Relaxed structures: Ge

Shear strain was applied to pure Ge between [0001] and [1-100]. The strain is the decrease of the right angle between them, in hundredths of a radian. Only the atoms relaxed in the strained cells.

Ge (P63/mmc), relaxed in N12 (VASP):
{"group": "P6_3/mmc", "cell": {"a": 4.0, "c": 6.591}, "sites": [["Ge", "4f", "1/3", "2/3", 0.0628]]}

Ge (P63/mmc), relaxed in AM05 (SIESTA):
{"group": "P6_3/mmc", "cell": {"a": 4.037, "c": 6.652}, "sites": [["Ge", "4f", "1/3", "2/3", 0.0629]]}

Ge (P63/mmc), +1.5% shear strain between [0001] and [1-100], relaxed in r2SCAN (VASP):
{"group": "C2/m", "cell": {"a": 6.92, "b": 3.995, "c": 6.597, "beta": 90.86}, "sites": [["Ge", "4i", 0.1662, 0.5, 0.4371], ["Ge", "4i", 0.1672, 0.5, 0.063]]}

Ge (P63/mmc), +1.5% shear strain between [0001] and [1-100], relaxed in PBEsol (VASP):
{"group": "C2/m", "cell": {"a": 6.923, "b": 3.997, "c": 6.589, "beta": 90.86}, "sites": [["Ge", "4i", 0.1661, 0.5, 0.4371], ["Ge", "4i", 0.1672, 0.5, 0.0629]]}

Ge (P63/mmc), +1.5% shear strain between [0001] and [1-100], relaxed in LDA (GPAW):
{"group": "C2/m", "cell": {"a": 6.874, "b": 3.969, "c": 6.532, "beta": 90.86}, "sites": [["Ge", "4i", 0.1661, 0.5, 0.4373], ["Ge", "4i", 0.1672, 0.5, 0.0627]]}

Ge (P63/mmc), +1.5% shear strain between [0001] and [1-100], relaxed in N12 (VASP):
{"group": "C2/m", "cell": {"a": 6.931, "b": 4.002, "c": 6.593, "beta": 90.86}, "sites": [["Ge", "4i", 0.1661, 0.5, 0.4372], ["Ge", "4i", 0.1672, 0.5, 0.0628]]}

Ge (P63/mmc), +1.5% shear strain between [0001] and [1-100], relaxed in AM05 (SIESTA):
{"group": "C2/m", "cell": {"a": 6.993, "b": 4.037, "c": 6.652, "beta": 90.86}, "sites": [["Ge", "4i", 0.1661, 0.5, 0.4371], ["Ge", "4i", 0.1672, 0.5, 0.0628]]}

Ge (P63/mmc), +3% shear strain between [0001] and [1-100], relaxed in r2SCAN (VASP):
{"group": "C2/m", "cell": {"a": 6.921, "b": 3.995, "c": 6.598, "beta": 91.72}, "sites": [["Ge", "4i", 0.1657, 0.5, 0.437], ["Ge", "4i", 0.1677, 0.5, 0.063]]}

Ge (P63/mmc), +3% shear strain between [0001] and [1-100], relaxed in PBEsol (VASP):
{"group": "C2/m", "cell": {"a": 6.923, "b": 3.997, "c": 6.59, "beta": 91.72}, "sites": [["Ge", "4i", 0.1656, 0.5, 0.4371], ["Ge", "4i", 0.1678, 0.5, 0.0629]]}

Ge (P63/mmc), +3% shear strain between [0001] and [1-100], relaxed in LDA (GPAW):
{"group": "C2/m", "cell": {"a": 6.875, "b": 3.969, "c": 6.533, "beta": 91.72}, "sites": [["Ge", "4i", 0.1656, 0.5, 0.4373], ["Ge", "4i", 0.1678, 0.5, 0.0627]]}

Ge (P63/mmc), +3% shear strain between [0001] and [1-100], relaxed in N12 (VASP):
{"group": "C2/m", "cell": {"a": 6.932, "b": 4.002, "c": 6.593, "beta": 91.72}, "sites": [["Ge", "4i", 0.1656, 0.5, 0.4372], ["Ge", "4i", 0.1677, 0.5, 0.0628]]}

Ge (P63/mmc), +3% shear strain between [0001] and [1-100], relaxed in AM05 (SIESTA):
{"group": "C2/m", "cell": {"a": 6.993, "b": 4.037, "c": 6.652, "beta": 91.72}, "sites": [["Ge", "4i", 0.1656, 0.5, 0.4371], ["Ge", "4i", 0.1678, 0.5, 0.0629]]}

Ge (P63/mmc), +4.5% shear strain between [0001] and [1-100], relaxed in r2SCAN (VASP):
{"group": "C2/m", "cell": {"a": 6.922, "b": 3.995, "c": 6.599, "beta": 92.58}, "sites": [["Ge", "4i", 0.1652, 0.5, 0.437], ["Ge", "4i", 0.1684, 0.5, 0.063]]}

Ge (P63/mmc), +4.5% shear strain between [0001] and [1-100], relaxed in PBEsol (VASP):
{"group": "C2/m", "cell": {"a": 6.924, "b": 3.997, "c": 6.591, "beta": 92.58}, "sites": [["Ge", "4i", 0.165, 0.5, 0.4371], ["Ge", "4i", 0.1684, 0.5, 0.0629]]}

Ge (P63/mmc), +4.5% shear strain between [0001] and [1-100], relaxed in LDA (GPAW):
{"group": "C2/m", "cell": {"a": 6.876, "b": 3.969, "c": 6.534, "beta": 92.58}, "sites": [["Ge", "4i", 0.165, 0.5, 0.4372], ["Ge", "4i", 0.1684, 0.5, 0.0628]]}

Ge (P63/mmc), +4.5% shear strain between [0001] and [1-100], relaxed in N12 (VASP):
{"group": "C2/m", "cell": {"a": 6.933, "b": 4.002, "c": 6.594, "beta": 92.58}, "sites": [["Ge", "4i", 0.1651, 0.5, 0.4372], ["Ge", "4i", 0.1683, 0.5, 0.0628]]}

Ge (P63/mmc), +4.5% shear strain between [0001] and [1-100], relaxed in AM05 (SIESTA):
{"group": "C2/m", "cell": {"a": 6.994, "b": 4.037, "c": 6.653, "beta": 92.58}, "sites": [["Ge", "4i", 0.165, 0.5, 0.4371], ["Ge", "4i", 0.1684, 0.5, 0.0629]]}
